SnAs2Se2Te2 (I-4m2)

This crystal was derived from SnSb2Se2Te2 (I-4m2; itself made from GeSb2Te4 by substitution) by replacing Sb by As.

How was it computed?
Structure relaxed by r2SCAN in the program VASP. Relaxed separately: PBEsol (VASP) and the machine-learned potential PET-OMat-S.

Computing times, on virtual CPUs of a shared Intel Xeon server
Method | k-points | One run
r2SCAN (VASP) | 9×9×9 | not given
r2SCAN (GPAW) | 9×9×9 | 4 min on 8 CPUs
PBEsol (VASP) | 9×9×9 | not given
MN15-L (VASP) | 9×9×9 | not given
HSE06 (VASP) | 5×5×5 | not given
PET-OMat-S | n/a | under 1 s on 1 CPU
One run is the wall time to compute the 7-atom cell from scratch, at fixed geometry with those k-points, plus any analysis of its bands, orbitals and charges, which differs between methods.

A machine-learned potential finds that this structure, once disturbed, distorts and gains at least 122 meV per atom. In a related crystal, the density of states at E_F still moved on a denser k-mesh. The density of states is a broadened average over interpolated bands, and can be 20% or more from the value at the Fermi level itself.

Where are the atoms?
The crystal is tetragonal (I-4m2). Its primitive cell in extended XYZ format, in Å:
7
Lattice="-2.9177 2.9177 5.5506 2.9177 -2.9177 5.5506 2.9177 2.9177 -5.5506" pbc="T T T"
Se 0 0 2.865
Se 0 0 8.236
Sn 0 0 0
As 0 0 5.551
As 2.918 0 2.775
Te 0 2.918 0.107
Te 0 2.918 5.444

What is known of its stability?
At 0 K, PET-OMat-S finds it unstable, with imaginary vibration at the zone centre (down to 168i cm⁻¹). In r2SCAN it is unstable against its elements.

What does the calculation predict?
Method | Formation energy (eV/atom) | Volume per atom (Å³) | Density of states at E_F (states/eV per atom)
r2SCAN | 0.064 | 27.00 | 0.32
PBEsol | 0.022 | 26.21 | 0.35
PET-OMat-S | 0.031 | 27.46 | n/a

It has no band gap in r2SCAN.